Relaxed structures: W2MoVO8

Films of W2MoVO8 were cut with (010) or (100) faces. Each has the bulk's composition, and bare surfaces. Indices refer to the conventional cell of the ordered crystal (Cmm2). The in-plane lattice was held at the bulk's, and all atoms relaxed.

The (100) surface of W2MoVO8 (Cmm2), 10.2 Å film, spin-polarized, relaxed in r2SCAN (doubtful):
36
Lattice="5.541 0 0 0 6.816 0 0 0 22.7355" pbc="T T F"
O 1.413 3.408 6.643
O 4.139 3.408 6.64
W 2.781 3.408 7.78
O 2.731 1.373 7.85
O 0.074 1.528 7.921
O 0.074 5.288 7.921
O 2.731 5.443 7.85
Mo 4.343 0 7.979
V 0.012 3.408 8.037
W 1.248 0 8.171
O 1.441 3.408 9.414
O 4.11 3.408 9.35
O 4.143 0 9.874
O 1.334 0 10.006
W 2.899 0 11.368
V 5.345 0 11.368
O 5.536 1.886 11.368
O 2.739 1.968 11.368
W 1.219 3.408 11.368
Mo 4.267 3.408 11.368
O 2.739 4.848 11.368
O 5.536 4.93 11.368
O 1.334 0 12.729
O 4.143 0 12.862
O 1.441 3.408 13.322
O 4.11 3.408 13.385
W 1.248 0 14.565
V 0.012 3.408 14.698
Mo 4.343 0 14.757
O 0.074 1.528 14.815
O 0.074 5.288 14.815
O 2.731 1.373 14.885
O 2.731 5.443 14.885
W 2.781 3.408 14.955
O 1.413 3.408 16.092
O 4.139 3.408 16.095

The (100) surface of W2MoVO8 (Cmm2), 10.2 Å film, spin-polarized, relaxed in PBEsol (doubtful):
36
Lattice="5.5229 0 0 0 6.8019 0 0 0 22.7355" pbc="T T F"
O 1.384 3.401 6.652
O 4.149 3.401 6.668
W 2.761 3.401 7.819
O 2.73 1.356 7.857
O 2.73 5.445 7.857
Mo 4.314 0 8.015
O 0.057 1.526 7.967
V 0.013 3.401 8.014
O 0.057 5.276 7.967
W 1.247 0 8.174
O 1.425 3.401 9.393
O 4.117 3.401 9.354
O 4.142 0 9.879
O 1.322 0 10.015
W 2.869 0 11.368
V 5.315 0 11.368
O 0.003 1.87 11.368
O 2.751 1.978 11.368
W 1.244 3.401 11.368
Mo 4.249 3.401 11.368
O 2.751 4.823 11.368
O 0.003 4.932 11.368
O 1.322 0 12.72
O 4.142 0 12.857
O 1.425 3.401 13.343
O 4.117 3.401 13.381
W 1.247 0 14.561
Mo 4.314 0 14.72
V 0.013 3.401 14.722
O 0.057 1.526 14.769
O 0.057 5.276 14.769
O 2.73 1.356 14.879
W 2.761 3.401 14.917
O 2.73 5.445 14.879
O 1.384 3.401 16.083
O 4.149 3.401 16.067
